Monoclinic TaNb2Mo2W from first principles

This crystal was built from TaNb2Mo3 (P2/m; itself made from Nb by substitution) by replacing 33.3% of the Mo by W in an ordered pattern.

VASP relaxed the cell in r2SCAN, with PBE PAW potentials (Nb_sv, Mo_sv, Ta_pv, W_sv), a 450 eV cutoff, Gaussian smearing of 0.1 eV. A copy was also relaxed with PBEsol (VASP) and the machine-learned potential PET-MAD-S 1.6.

Computing times, on virtual CPUs of a shared Intel Xeon server
Method | k-points | One run
r2SCAN (VASP) | 8×8×4 | not given
r2SCAN (GPAW) | 8×8×4 | 10 min on 8 CPUs
PBEsol (VASP) | 8×8×4 | not given
PET-MAD-S 1.6 | n/a | under 1 s on 1 CPU
One run is the wall time to compute the 12-atom cell from scratch, at fixed geometry with those k-points, plus any analysis of its bands, orbitals and charges, which differs between methods.

The density of states is a broadened average over interpolated bands, and can be 20% or more from the value at the Fermi level itself.

data_TaNb2Mo2W
_symmetry_space_group_name_H-M 'C2/m'
_symmetry_Int_Tables_number 12
_cell_length_a 5.607
_cell_length_b 9.017
_cell_length_c 8.387
_cell_angle_alpha 90
_cell_angle_beta 108.9
_cell_angle_gamma 90
loop_
_atom_site_label
_atom_site_fract_x
_atom_site_fract_y
_atom_site_fract_z
Nb1 0.1667 0.2488 0.1664
Mo1 0.0855 0 0.3332
W1 0.5853 0 0.334
Mo2 0.7487 0 0.0003
Ta1 0 0.2478 0.5

At 0 K, PET-MAD-S 1.6 finds no imaginary vibration in a supercell of 48 atoms.

Method | Formation energy (eV/atom) | Volume per atom (Å³) | Bulk modulus (GPa) | Density of states within 0.4 eV of E_F (states/eV per atom)
r2SCAN | −0.080 | 16.72 | n/a | 0.70
PBEsol | −0.084 | 16.35 | n/a | 0.70
PET-MAD-S 1.6 | −0.052 | 16.81 | 162 | n/a

It has no band gap in r2SCAN.